Relaxed structures: Li4CuCl5

The amount of Br in Li4CuCl5 was varied, by putting it in place of one Cl atom (site 5 of 5) in cells of 30 and 10 atoms. In each cell the atoms and the lattice relaxed.

Br substituting for Cl (site 5 of 5) in Li4CuCl5 (R3m), 6.67% Br, relaxed in HSE06:
30
Lattice="5.8325 -3.3674 0 -5.8325 -3.3674 0 0 2.2448 -15.8281" pbc="T T T"
Li -1.944 -1.123 -15.819
Li 1.944 -1.123 -15.819
Cl -3.891 -2.243 -15.038
Cl 0 -2.249 -15.036
Cl 3.891 -2.243 -15.038
Li 0 -2.256 -12.664
Li -3.898 -2.24 -12.666
Li 3.898 -2.24 -12.666
Cl -1.96 -3.359 -11.881
Cl 1.96 -3.359 -11.881
Cl 0 -0.017 -11.881
Li -2.041 -3.312 -9.508
Li 2.041 -3.312 -9.508
Li 0 -0.111 -9.508
Br 0 -4.49 -8.7
Cl -1.944 -1.122 -8.676
Cl 1.944 -1.122 -8.676
Cu -1.944 -1.122 -6.312
Cu 1.944 -1.122 -6.312
Cu 0 -4.49 -6.234
Cl -3.875 -2.252 -5.521
Cl 3.875 -2.252 -5.521
Cl 0 -2.231 -5.521
Li -3.883 -2.247 -3.145
Li 0 -2.242 -3.145
Li 3.883 -2.247 -3.145
Cl -1.942 -3.369 -2.364
Cl 1.942 -3.369 -2.364
Cl 0 0.003 -2.37
Li 0 0.001 0

Br substituting for Cl (site 5 of 5) in Li4CuCl5 (R3m), 6.67% Br, relaxed in PBEsol:
30
Lattice="5.7511 -3.3204 -0.0001 -5.7511 -3.3204 -0.0001 0 2.2133 -15.6519" pbc="T T T"
Cl -3.837 -2.213 -14.873
Cl 0 -2.218 -14.871
Cl 3.837 -2.213 -14.873
Li -3.845 -2.207 -12.517
Li 0 -2.226 -12.516
Li 3.845 -2.207 -12.517
Cl -1.933 -3.311 -11.722
Cl 1.933 -3.311 -11.722
Cl 0 -0.018 -11.722
Li -2.018 -3.261 -9.368
Li 2.018 -3.261 -9.368
Li 0 -0.116 -9.368
Br 0 -4.426 -8.563
Cl -1.917 -1.106 -8.516
Cl 1.917 -1.106 -8.516
Cu -1.917 -1.107 -6.208
Cu 1.917 -1.107 -6.208
Cu 0 -4.427 -6.137
Cl -3.823 -2.219 -5.516
Cl 0 -2.202 -5.516
Cl 3.823 -2.219 -5.516
Li -3.831 -2.215 -3.157
Li 0 -2.213 -3.157
Li 3.831 -2.215 -3.157
Cl -1.915 -3.322 -2.369
Cl 1.915 -3.322 -2.369
Cl 0 0.001 -2.375
Li -1.917 -3.321 -0.012
Li 1.917 -3.321 -0.012
Li 0 0 -0.022

Br substituting for Cl (site 5 of 5) in Li4CuCl5 (R3m), 6.67% Br, relaxed in r2SCAN:
30
Lattice="5.7957 -3.3461 0 -5.7957 -3.3461 0 0 2.2306 -15.7421" pbc="T T T"
Cl -3.867 -2.229 -14.96
Cl 0 -2.235 -14.958
Cl 3.867 -2.229 -14.96
Li -3.874 -2.225 -12.593
Li 0 -2.243 -12.592
Li 3.874 -2.225 -12.593
Cl -1.947 -3.337 -11.802
Cl 1.947 -3.337 -11.802
Cl 0 -0.017 -11.802
Li -2.028 -3.29 -9.435
Li 2.028 -3.29 -9.435
Li 0 -0.11 -9.435
Br 0 -4.461 -8.621
Cl -1.932 -1.115 -8.594
Cl 1.932 -1.115 -8.594
Cu -1.931 -1.115 -6.258
Cu 1.931 -1.115 -6.258
Cu 0 -4.462 -6.167
Cl -3.85 -2.238 -5.522
Cl 0 -2.216 -5.522
Cl 3.85 -2.238 -5.522
Li -3.859 -2.232 -3.155
Li 0 -2.229 -3.155
Li 3.859 -2.232 -3.155
Cl -1.93 -3.348 -2.374
Cl 1.93 -3.348 -2.374
Cl 0 0.002 -2.38
Li -1.931 -3.347 -0.005
Li 1.931 -3.347 -0.005
Li 0 0 -0.015

Br substituting for Cl (site 5 of 5) in Li4CuCl5 (R3m), 20% Br, relaxed in HSE06:
10
Lattice="-1.9593 3.3937 0 1.9593 3.3937 0 1.9593 -1.1312 -15.9786" pbc="T T T"
Cl 1.959 1.131 -15.205
Li 1.959 1.131 -12.836
Cl 1.959 3.394 -12.065
Li 1.959 3.394 -9.704
Br 0 2.262 -8.732
Cu 0 2.262 -6.249
Cl 0 4.525 -5.508
Li 0 4.525 -3.135
Cl 1.959 3.394 -2.368
Li 0 0 0

Br substituting for Cl (site 5 of 5) in Li4CuCl5 (R3m), 20% Br, relaxed in PBEsol:
10
Lattice="-1.9298 3.3424 0 1.9298 3.3424 0 1.9298 -1.1141 -15.8201" pbc="T T T"
Cl 1.93 1.114 -15.059
Li 1.93 1.114 -12.706
Cl 1.93 3.342 -11.926
Li 1.93 3.342 -9.582
Br 0 2.228 -8.582
Cu 0 2.228 -6.145
Cl 0 4.457 -5.505
Li 0 4.457 -3.148
Cl 1.93 3.342 -2.375
Li 1.93 3.342 -0.022

Br substituting for Cl (site 5 of 5) in Li4CuCl5 (R3m), 20% Br, relaxed in r2SCAN:
10
Lattice="-1.9469 3.3721 0 1.9469 3.3721 0 1.9469 -1.124 -15.8949" pbc="T T T"
Cl 1.947 1.124 -15.132
Li 1.947 1.124 -12.767
Cl 1.947 3.372 -11.992
Li 1.947 3.372 -9.634
Br 0 2.248 -8.65
Cu 0 2.248 -6.184
Cl 0 4.496 -5.51
Li 0 4.496 -3.144
Cl 1.947 3.372 -2.379
Li 1.947 3.372 -0.014
